Relaxed structures: CuV3O8

Biaxial strain was applied to CuV3O8 in the (010) plane. Positive strain is tensile. Indices refer to the conventional cell of the ordered crystal (C2/m). The atoms and the rest of the lattice relaxed, so that the only stress is the imposed one.

CuV3O8 (C2/m), spin-polarized, unstable to distortion according to a learned potential, relaxed in PBEsol:
{"group": "C2/m", "cell": {"a": 8.346, "b": 5.497, "c": 6.598, "beta": 96.17}, "sites": [["Cu", "2a", 0, 0, 0], ["O", "4i", 0.2179, 0, 0.4612], ["O", "4i", 0.2217, 0, 0.0583], ["O", "8j", 0.0383, 0.2344, 0.7078], ["V", "2c", 0, 0, 0.5], ["V", "4i", 0.1578, 0.5, 0.7267]]}

CuV3O8 (C2/m), -1% biaxial strain in the (010) plane, spin-polarized, relaxed in r2SCAN:
{"group": "C2/m", "cell": {"a": 8.152, "b": 5.589, "c": 6.296, "beta": 93.74}, "sites": [["Cu", "2a", 0, 0, 0], ["O", "4i", 0.2267, 0, 0.4729], ["O", "4i", 0.2303, 0, 0.0438], ["O", "8j", 0.0285, 0.24, 0.7256], ["V", "2c", 0, 0, 0.5], ["V", "4i", 0.1491, 0.5, 0.7348]]}

CuV3O8 (C2/m), -1% biaxial strain in the (010) plane, spin-polarized, relaxed in PBEsol (doubtful):
{"group": "C2/m", "cell": {"a": 8.263, "b": 5.524, "c": 6.532, "beta": 96.17}, "sites": [["Cu", "2a", 0, 0, 0], ["O", "4i", 0.2206, 0, 0.4636], ["O", "4i", 0.2242, 0, 0.0553], ["O", "8j", 0.0358, 0.2339, 0.7099], ["V", "2c", 0, 0, 0.5], ["V", "4i", 0.1548, 0.5, 0.7273]]}

CuV3O8 (C2/m), -0.5% biaxial strain in the (010) plane, spin-polarized, relaxed in r2SCAN:
{"group": "C2/m", "cell": {"a": 8.193, "b": 5.574, "c": 6.328, "beta": 93.74}, "sites": [["Cu", "2a", 0, 0, 0], ["O", "4i", 0.226, 0, 0.4722], ["O", "4i", 0.2287, 0, 0.0458], ["O", "8j", 0.0298, 0.2398, 0.7247], ["V", "2c", 0, 0, 0.5], ["V", "4i", 0.1505, 0.5, 0.7342]]}

CuV3O8 (C2/m), -0.5% biaxial strain in the (010) plane, spin-polarized, relaxed in PBEsol (doubtful):
{"group": "C2/m", "cell": {"a": 8.305, "b": 5.51, "c": 6.565, "beta": 96.17}, "sites": [["Cu", "2a", 0, 0, 0], ["O", "4i", 0.2193, 0, 0.4624], ["O", "4i", 0.2229, 0, 0.0568], ["O", "8j", 0.0371, 0.2341, 0.7089], ["V", "2c", 0, 0, 0.5], ["V", "4i", 0.1563, 0.5, 0.727]]}

CuV3O8 (C2/m), +0.5% biaxial strain in the (010) plane, spin-polarized, relaxed in r2SCAN (doubtful):
{"group": "C2/m", "cell": {"a": 8.275, "b": 5.528, "c": 6.391, "beta": 93.74}, "sites": [["Cu", "2a", 0, 0, 0], ["O", "4i", 0.2233, 0, 0.467], ["O", "4i", 0.2276, 0, 0.0493], ["O", "8j", 0.032, 0.2372, 0.7215], ["V", "2c", 0, 0, 0.5], ["V", "4i", 0.1524, 0.5, 0.734]]}

CuV3O8 (C2/m), +0.5% biaxial strain in the (010) plane, spin-polarized, relaxed in PBEsol:
{"group": "C2/m", "cell": {"a": 8.388, "b": 5.483, "c": 6.631, "beta": 96.17}, "sites": [["Cu", "2a", 0, 0, 0], ["O", "4i", 0.2166, 0, 0.4601], ["O", "4i", 0.2204, 0, 0.0597], ["O", "8j", 0.0397, 0.2346, 0.7067], ["V", "2c", 0, 0, 0.5], ["V", "4i", 0.1593, 0.5, 0.7264]]}

CuV3O8 (C2/m), +1% biaxial strain in the (010) plane, spin-polarized, relaxed in PBEsol (doubtful):
{"group": "C2/m", "cell": {"a": 8.43, "b": 5.47, "c": 6.664, "beta": 96.17}, "sites": [["Cu", "2a", 0, 0, 0], ["O", "4i", 0.2153, 0, 0.4589], ["O", "4i", 0.2192, 0, 0.0611], ["O", "8j", 0.0409, 0.2349, 0.7056], ["V", "2c", 0, 0, 0.5], ["V", "4i", 0.1608, 0.5, 0.7261]]}

CuV3O8 (C2/m), +1% biaxial strain in the (010) plane, other dimensions held, spin-polarized, relaxed in PBEsol (doubtful):
{"group": "C2/m", "cell": {"a": 8.43, "b": 5.497, "c": 6.664, "beta": 96.17}, "sites": [["Cu", "2a", 0, 0, 0], ["O", "4i", 0.2153, 0, 0.4586], ["O", "4i", 0.2193, 0, 0.0615], ["O", "8j", 0.0413, 0.2349, 0.7051], ["V", "2c", 0, 0, 0.5], ["V", "4i", 0.1604, 0.5, 0.7259]]}
